Relaxed structures: In5GaN6

In In5GaN6, every N atom was replaced by P or As. Each began in the structure of In5GaN6, and the atoms and the lattice relaxed within its symmetry.

In5GaN6 (P31m), relaxed in rev-vdW-DF2 (VASP):
{"group": "P31m", "cell": {"a": 6.064, "c": 5.668}, "sites": [["Ga", "1a", 0, 0, 0.9984], ["In", "2b", "1/3", "2/3", 0.9997], ["In", "3c", 0, 0.6744, 0.499], ["N", "1a", 0, 0, 0.6519], ["N", "2b", "1/3", "2/3", 0.6164], ["N", "3c", 0, 0.6912, 0.1135]]}

In5GaAs6 (P31m), relaxed in rev-vdW-DF2 (VASP):
{"group": "P31m", "cell": {"a": 7.421, "c": 7.058}, "sites": [["As", "1a", 0, 0, 0.6451], ["As", "2b", "1/3", "2/3", 0.6195], ["As", "3c", 0, 0.6841, 0.1182], ["Ga", "1a", 0, 0, 0.9984], ["In", "2b", "1/3", "2/3", 0.997], ["In", "3c", 0, 0.6727, 0.4963]]}
